AlPS2TeSe (P1)

AlPS2TeSe was built from InPS2Se2 (P1) by replacing In by Al, then making a 1 + 1 superlattice of Se and Te (001) planes ({001} on the underlying tetragonal axes).

The geometry is from r2SCAN (our DFT code, 500 eV cutoff). Single-point runs followed with G0W0@HSE06 (VASP). Values from PBEsol (our DFT code) follow a separate relaxation.

Computing times, on virtual CPUs of a shared AMD EPYC server
Method | k-points | One run
r2SCAN (our DFT code) | 6×5×6 | 1.8 min on 1 CPU
PBEsol (our DFT code) | 6×5×6 | 57 s on 1 CPU
MS2 (GPAW) | 6×5×6 | not given
mTASK (VASP) | 6×5×6 | not given
HSE06 (VASP) | 3×3×3 | not given
DD-RSH-CAM (VASP) | 3×3×3 | not given
G0W0@HSE06 (VASP) | 2×2×3 | not given
QSGW (VASP) | 2×2×2 | not given
RPA@r2SCAN (VASP) | n/a | not given
One run is the wall time to compute the 6-atom cell from scratch, at fixed geometry with those k-points, plus any analysis of its bands, orbitals and charges, which differs between methods. One run of DD-RSH-CAM (VASP) leaves out the run for its permittivity. The RPA's time for a cell covers about twenty starts of its program, on the primitive cell and several k-meshes, which count as one run.

The G0W0@HSE06 k-mesh misses a band edge, which was reached by a step of 0.33 eV along the r2SCAN bands. Spin-orbit coupling is left out of the properties listed below, though the crystal holds Te. The formation energy's elemental references include orthorhombic P and the S8 molecule.

The crystal is triclinic, P1 (No. 1), with a = 5.842 Å, b = 5.994 Å, c = 6.039 Å, α = 116.0°, β = 91.3°, γ = 117.3°. Its sites are P (0.253, 0.505, 0.772); S (0.150, 0.741, 0.078), (0.350, 0.265, 0.872); Te (0.867, 0.232, 0.397); Se (0.596, 0.762, 0.662); Al (0.006, 0.995, 0.988).

Property | r2SCAN | G0W0@HSE06 | PBEsol
Band gap (eV) | 1.43 | 2.71 | 0.92
Formation energy (eV/atom) | −0.482 | n/a | −0.367
Volume per atom (Å³) | 27.00 | n/a | 25.47
Mean static permittivity | 8.2 | n/a | 10.7
Bulk modulus (GPa) | n/a | n/a | 21

In r2SCAN the gap is indirect; the valence edge is mainly Te p and Se p; the conduction edge is mainly P s, S p and Te p. QSGW tends to overestimate gaps. The self-consistent QSGW in the program VASP gives a band gap of 2.75 eV. The cohesive energies that follow leave out zero-point motion and spin-orbit coupling. Auxiliary-field quantum Monte Carlo (AFQMC, in our DFT code with VASP) gives a cohesive energy of 3.49 ± 0.05 eV/atom at the r2SCAN geometry, while PBEsol gives 3.73, r2SCAN gives 3.42, Hartree-Fock gives 1.75 and the RPA on Hartree-Fock's orbitals gives 3.07.

At 0 K, r2SCAN finds no imaginary vibration at the zone centre. The RPA's numerical error is about 5 meV per atom in a crystal with a clear gap and 15 in one without, or at times three times that, so it doesn't resolve smaller differences. In RPA@r2SCAN (VASP), at the r2SCAN geometry, this crystal's formation energy from the elements is −0.533 eV/atom.